Relaxed structures: Cr3GeP

In Cr3GeP, every Ge atom was replaced by Si or Sn. Each began in the structure of Cr3GeP, and the atoms and the lattice relaxed within its symmetry.

Cr3SnP (P-421m), held on the lattice of Cr3GeP, spin-polarized, relaxed in PBEsol (VASP):
{"group": "P-42_1m", "cell": {"a": 5.402, "c": 4.636}, "sites": [["Cr", "2b", 0, 0, 0.5], ["Cr", "4e", 0.1536, 0.6536, 0.844], ["P", "2a", 0, 0, 0], ["Sn", "2c", 0, 0.5, 0.3582]]}
